Relaxed structures: LiLa2FeO6

In LiLa2FeO6, one Fe atom in 4 was replaced by Be or Sc. All runs used one cell of 40 atoms, in which the atoms and the lattice relaxed.

Be substituting for Fe in LiLa2FeO6 (R-3), 1 in 4, spin-polarized, not the ground state, relaxed in r2SCAN:
40
Lattice="-0.0689 -6.3034 -4.2568 -5.4876 3.2004 -4.418 5.3963 3.2282 -4.2816" pbc="T T T"
O -1.227 2.284 -9.779
O -1.422 -1.998 -9.746
La -0.145 0.092 -9.658
O 2.378 0.052 -9.75
O -1.738 0.579 -7.694
La -2.79 -1.605 -7.56
O -5.259 -1.432 -7.59
O -2.502 3.346 -7.59
La -0.059 3.291 -7.625
O 3.901 0.57 -7.47
O 0.941 1.033 -7.507
O 1.248 5.353 -7.545
O 3.776 -3.68 -7.416
La 2.603 -1.516 -7.439
O 0.003 -1.468 -7.34
Fe -2.776 4.81 -6.551
Be 0.189 -0.054 -6.303
O -0.219 1.596 -5.713
O -1.172 -0.893 -5.543
O -4.061 -0.443 -5.517
La -2.728 1.606 -5.545
O -3.921 3.794 -5.54
O -1.378 -5.22 -5.42
O 1.444 -0.441 -5.404
La 2.614 1.647 -5.395
O 5.091 1.567 -5.389
O 1.504 3.944 -5.361
O 2.367 -3.209 -5.342
La -0.087 -3.132 -5.346
Li -5.484 3.198 -4.415
Li -0.044 3.212 -4.355
Li -2.778 -1.553 -4.348
Li 2.602 -1.424 -4.332
O -1.574 2.451 -3.352
O 1.068 -2.133 -3.196
O -2.526 0.049 -3.206
La -0.02 0.032 -3.236
O 1.267 2.126 -3.199
Fe -2.737 1.588 -2.21
Fe -0.031 -3.152 -2.138

Sc substituting for Fe in LiLa2FeO6 (R-3), 1 in 4, spin-polarized, not the ground state, relaxed in r2SCAN:
{"group": "R-3", "cell": {"a": 11.052, "c": 13.14}, "sites": [["Fe", "9d", 0, 0.5, 0.5], ["La", "6c", 0, 0, 0.2517], ["La", "18f", 0.007, 0.5049, 0.7512], ["Li", "3a", 0, 0, 0], ["Li", "9e", 0, 0.5, 0], ["O", "18f", 0.0047, 0.2818, 0.762], ["O", "18f", 0.0195, 0.7889, 0.7463], ["O", "18f", 0.0446, 0.8752, 0.4128], ["O", "18f", 0.0706, 0.1763, 0.9136], ["Sc", "3b", 0, 0, 0.5]]}

Sc substituting for Fe in LiLa2FeO6 (R-3), 1 in 4, spin-polarized, not the ground state, relaxed in PBEsol:
{"group": "R-3", "cell": {"a": 10.973, "c": 13.034}, "sites": [["Fe", "9d", 0, 0.5, 0.5], ["La", "6c", 0, 0, 0.2526], ["La", "18f", 0.0074, 0.5055, 0.7512], ["Li", "3a", 0, 0, 0], ["Li", "9e", 0, 0.5, 0], ["O", "18f", 0.0033, 0.2819, 0.7625], ["O", "18f", 0.0196, 0.7893, 0.7454], ["O", "18f", 0.0428, 0.8735, 0.4119], ["O", "18f", 0.0706, 0.1757, 0.9141], ["Sc", "3b", 0, 0, 0.5]]}

Sc substituting for Fe in LiLa2FeO6 (R-3), 1 in 4, spin-polarized, not the ground state, relaxed in r2SCAN+rVV10:
{"group": "R-3", "cell": {"a": 11.001, "c": 13.091}, "sites": [["Fe", "9d", 0, 0.5, 0.5], ["La", "6c", 0, 0, 0.2515], ["La", "18f", 0.0071, 0.5046, 0.7513], ["Li", "3a", 0, 0, 0], ["Li", "9e", 0, 0.5, 0], ["O", "18f", 0.0042, 0.2799, 0.7614], ["O", "18f", 0.0185, 0.787, 0.7463], ["O", "18f", 0.046, 0.876, 0.4128], ["O", "18f", 0.0715, 0.1757, 0.9138], ["Sc", "3b", 0, 0, 0.5]]}
